Relaxed structures: VB2

In VB2, a fraction x of the V atoms was replaced by Mo. Every composition used one cell of 9 atoms with 3 of these sites, and the atoms and the lattice relaxed.

V2MoB6 (R-3m), relaxed in PBE (Quantum ESPRESSO):
{"group": "R-3m", "cell": {"a": 5.237, "c": 9.293}, "sites": [["B", "18g", 0, 0.3311, 0.5], ["Mo", "3a", 0, 0, 0], ["V", "6c", 0, 0, 0.3327]]}

VMo2B6 (R-3m), relaxed in PBE (Quantum ESPRESSO):
{"group": "R-3m", "cell": {"a": 5.249, "c": 9.618}, "sites": [["B", "18f", 0, 0.3341, 0], ["Mo", "6c", 0, 0, 0.1692], ["V", "3b", 0, 0, 0.5]]}
